Relaxed structures: NiSiSe

The outermost plane of Se on both faces of a (100) film of NiSiSe was replaced by S or Te. The film has 18 atoms in its cell. They relaxed, at the in-plane lattice that an earlier step gave it.

A (100) film of NiSiSe, about 8 Å thick, relaxed in PBEsol:
18
Lattice="5.6878 0 0 0 5.5981 0 0 0 20.0238" pbc="T T F"
Se 3.465 2.044 6.475
Si 0.405 0.866 7.143
Ni 1.381 2.747 7.328
Ni 4.152 5.595 7.416
Se 2.028 4.867 7.577
Si 4.924 3.41 7.842
Se 2.156 2.162 9.434
Si 5.017 0.792 9.459
Ni 1.392 0.038 9.947
Ni 4.296 2.837 10.077
Si 0.671 3.591 10.564
Se 3.532 4.961 10.59
Si 0.764 0.611 12.182
Se 3.66 2.068 12.447
Ni 1.536 2.796 12.608
Ni 4.307 5.546 12.695
Si 5.283 3.665 12.881
Se 2.222 4.843 13.549

A (100) film of NiSiSe, about 8 Å thick, with S for the outermost Se, relaxed in PBEsol:
18
Lattice="5.6878 0 0 0 5.5981 0 0 0 20.0723" pbc="T T F"
S 3.469 2.027 6.701
Si 0.42 0.85 7.167
Ni 4.145 0.034 7.449
Ni 1.43 2.715 7.365
Se 2.043 4.851 7.555
Si 4.908 3.384 7.832
Si 5.03 0.827 9.485
Se 2.149 2.178 9.501
Ni 1.387 0.058 9.967
Ni 4.301 2.857 10.106
Si 0.658 3.627 10.588
Se 3.539 4.977 10.571
Si 0.78 0.585 12.241
Se 3.645 2.052 12.517
Ni 1.543 2.833 12.624
Ni 4.258 5.514 12.707
Si 5.268 3.649 12.905
S 2.219 4.826 13.371

A (100) film of NiSiSe, about 8 Å thick, with Te for the outermost Se, relaxed in PBEsol:
18
Lattice="5.6878 0 0 0 5.5981 0 0 0 20.0723" pbc="T T F"
Te 3.467 2.078 6.192
Si 0.396 0.893 7.151
Ni 1.347 2.785 7.334
Ni 4.162 5.565 7.401
Se 2.018 4.891 7.653
Si 4.942 3.429 7.911
Se 2.167 2.137 9.411
Si 5.001 0.737 9.469
Ni 1.397 0.006 9.984
Ni 4.291 2.805 10.088
Si 0.687 3.536 10.603
Se 3.521 4.936 10.661
Si 0.745 0.63 12.161
Se 3.67 2.092 12.419
Ni 1.526 2.766 12.671
Ni 4.34 5.584 12.739
Si 5.292 3.692 12.922
Te 2.221 4.877 13.88
